Relaxed structures: Nb3Au2

A uniaxial stress strained Nb3Au2 along [100]. Positive strain is tensile. The atoms and the rest of the lattice relaxed, so that the only stress is the imposed one.

Nb3Au2 (I4/mmm), relaxed in r2SCAN+D3(BJ) (our DFT code):
{"group": "I4/mmm", "cell": {"a": 3.383, "c": 15.201}, "sites": [["Au", "4e", 0, 0, 0.1996], ["Nb", "2a", 0, 0, 0], ["Nb", "4e", 0, 0, 0.3998]]}

Nb3Au2 (I4/mmm), relaxed in BLYP (SIESTA):
{"group": "I4/mmm", "cell": {"a": 3.452, "c": 15.773}, "sites": [["Au", "4e", 0, 0, 0.1972], ["Nb", "2a", 0, 0, 0], ["Nb", "4e", 0, 0, 0.4027]]}

Nb3Au2 (I4/mmm), -1.5% uniaxial strain along [100], relaxed in r2SCAN (our DFT code):
{"group": "Immm", "cell": {"a": 3.351, "b": 3.429, "c": 15.338}, "sites": [["Au", "4i", 0, 0, 0.1992], ["Nb", "2a", 0, 0, 0], ["Nb", "4i", 0, 0, 0.3999]]}

Nb3Au2 (I4/mmm), -1.5% uniaxial strain along [100], relaxed in PBEsol (our DFT code):
{"group": "Immm", "cell": {"a": 3.324, "b": 3.403, "c": 15.198}, "sites": [["Au", "4i", 0, 0, 0.1996], ["Nb", "2a", 0, 0, 0], ["Nb", "4i", 0, 0, 0.3999]]}

Nb3Au2 (I4/mmm), -1.5% uniaxial strain along [100], relaxed in OFR2 (VASP):
{"group": "Immm", "cell": {"a": 3.331, "b": 3.41, "c": 15.219}, "sites": [["Au", "4i", 0, 0, 0.1994], ["Nb", "2a", 0, 0, 0], ["Nb", "4i", 0, 0, 0.3997]]}

Nb3Au2 (I4/mmm), -1.5% uniaxial strain along [100], relaxed in HSE06 (our DFT code):
{"group": "Immm", "cell": {"a": 3.335, "b": 3.409, "c": 15.36}, "sites": [["Au", "4j", 0, 0.5, 0.3008], ["Nb", "2b", 0, 0.5, 0.5], ["Nb", "4j", 0, 0.5, 0.0996]]}

Nb3Au2 (I4/mmm), -1.5% uniaxial strain along [100], relaxed in BLYP (SIESTA):
{"group": "Immm", "cell": {"a": 3.4, "b": 3.471, "c": 15.88}, "sites": [["Au", "4j", 0, 0.5, 0.3031], ["Nb", "2b", 0, 0.5, 0.5], ["Nb", "4j", 0, 0.5, 0.0969]]}

Nb3Au2 (I4/mmm), +1.5% uniaxial strain along [100], relaxed in r2SCAN (our DFT code):
{"group": "Immm", "cell": {"a": 3.376, "b": 3.453, "c": 15.232}, "sites": [["Au", "4j", 0, 0.5, 0.3005], ["Nb", "2b", 0, 0.5, 0.5], ["Nb", "4j", 0, 0.5, 0.1005]]}

Nb3Au2 (I4/mmm), +1.5% uniaxial strain along [100], relaxed in PBEsol (our DFT code):
{"group": "Immm", "cell": {"a": 3.348, "b": 3.426, "c": 15.098}, "sites": [["Au", "4j", 0, 0.5, 0.3002], ["Nb", "2b", 0, 0.5, 0.5], ["Nb", "4j", 0, 0.5, 0.1005]]}

Nb3Au2 (I4/mmm), +1.5% uniaxial strain along [100], relaxed in OFR2 (VASP):
{"group": "Immm", "cell": {"a": 3.354, "b": 3.432, "c": 15.119}, "sites": [["Au", "4j", 0, 0.5, 0.3003], ["Nb", "2b", 0, 0.5, 0.5], ["Nb", "4j", 0, 0.5, 0.1006]]}

Nb3Au2 (I4/mmm), +1.5% uniaxial strain along [100], relaxed in HSE06 (our DFT code):
{"group": "Immm", "cell": {"a": 3.363, "b": 3.436, "c": 15.238}, "sites": [["Au", "4j", 0, 0.5, 0.3005], ["Nb", "2b", 0, 0.5, 0.5], ["Nb", "4j", 0, 0.5, 0.0999]]}

Nb3Au2 (I4/mmm), +1.5% uniaxial strain along [100], relaxed in BLYP (SIESTA):
{"group": "Immm", "cell": {"a": 3.43, "b": 3.503, "c": 15.701}, "sites": [["Au", "4j", 0, 0.5, 0.3027], ["Nb", "2b", 0, 0.5, 0.5], ["Nb", "4j", 0, 0.5, 0.0976]]}

Nb3Au2 (I4/mmm), +3% uniaxial strain along [100], relaxed in r2SCAN (our DFT code):
{"group": "Immm", "cell": {"a": 3.348, "b": 3.504, "c": 15.187}, "sites": [["Au", "4j", 0, 0.5, 0.3004], ["Nb", "2b", 0, 0.5, 0.5], ["Nb", "4j", 0, 0.5, 0.1008]]}

Nb3Au2 (I4/mmm), +3% uniaxial strain along [100], relaxed in PBEsol (our DFT code):
{"group": "Immm", "cell": {"a": 3.319, "b": 3.476, "c": 15.055}, "sites": [["Au", "4i", 0, 0, 0.1999], ["Nb", "2a", 0, 0, 0], ["Nb", "4i", 0, 0, 0.3992]]}

Nb3Au2 (I4/mmm), +3% uniaxial strain along [100], relaxed in r2SCAN+D3(BJ) (our DFT code):
{"group": "Immm", "cell": {"a": 3.328, "b": 3.485, "c": 15.109}, "sites": [["Au", "4i", 0, 0, 0.1998], ["Nb", "2a", 0, 0, 0], ["Nb", "4i", 0, 0, 0.3992]]}

Nb3Au2 (I4/mmm), +3% uniaxial strain along [100], relaxed in OFR2 (VASP):
{"group": "Immm", "cell": {"a": 3.325, "b": 3.483, "c": 15.076}, "sites": [["Au", "4i", 0, 0, 0.1998], ["Nb", "2a", 0, 0, 0], ["Nb", "4i", 0, 0, 0.399]]}

Nb3Au2 (I4/mmm), +3% uniaxial strain along [100], relaxed in HSE06 (our DFT code):
{"group": "Immm", "cell": {"a": 3.338, "b": 3.487, "c": 15.186}, "sites": [["Au", "4j", 0, 0.5, 0.3004], ["Nb", "2b", 0, 0.5, 0.5], ["Nb", "4j", 0, 0.5, 0.1001]]}

Nb3Au2 (I4/mmm), +3% uniaxial strain along [100], relaxed in BLYP (SIESTA):
{"group": "Immm", "cell": {"a": 3.408, "b": 3.555, "c": 15.628}, "sites": [["Au", "4j", 0, 0.5, 0.3025], ["Nb", "2b", 0, 0.5, 0.5], ["Nb", "4j", 0, 0.5, 0.0979]]}

Nb3Au2 (I4/mmm), +3% uniaxial strain along [100], other dimensions held, relaxed in r2SCAN (our DFT code):
{"group": "Immm", "cell": {"a": 3.402, "b": 3.504, "c": 15.286}, "sites": [["Au", "4j", 0, 0.5, 0.3006], ["Nb", "2b", 0, 0.5, 0.5], ["Nb", "4j", 0, 0.5, 0.1006]]}

Nb3Au2 (I4/mmm), +3% uniaxial strain along [100], other dimensions held, relaxed in PBEsol (our DFT code):
{"group": "Immm", "cell": {"a": 3.375, "b": 3.476, "c": 15.149}, "sites": [["Au", "4j", 0, 0.5, 0.3003], ["Nb", "2b", 0, 0.5, 0.5], ["Nb", "4j", 0, 0.5, 0.1007]]}

Nb3Au2 (I4/mmm), +3% uniaxial strain along [100], other dimensions held, relaxed in OFR2 (VASP):
{"group": "Immm", "cell": {"a": 3.381, "b": 3.483, "c": 15.169}, "sites": [["Au", "4i", 0, 0, 0.1996], ["Nb", "2a", 0, 0, 0], ["Nb", "4i", 0, 0, 0.3992]]}

Nb3Au2 (I4/mmm), +3% uniaxial strain along [100], other dimensions held, relaxed in HSE06 (our DFT code):
{"group": "Immm", "cell": {"a": 3.386, "b": 3.487, "c": 15.298}, "sites": [["Au", "4j", 0, 0.5, 0.3006], ["Nb", "2b", 0, 0.5, 0.5], ["Nb", "4j", 0, 0.5, 0.0999]]}

Nb3Au2 (I4/mmm), +3% uniaxial strain along [100], other dimensions held, relaxed in BLYP (SIESTA):
{"group": "Immm", "cell": {"a": 3.451, "b": 3.555, "c": 15.782}, "sites": [["Au", "4j", 0, 0.5, 0.303], ["Nb", "2b", 0, 0.5, 0.5], ["Nb", "4j", 0, 0.5, 0.0973]]}
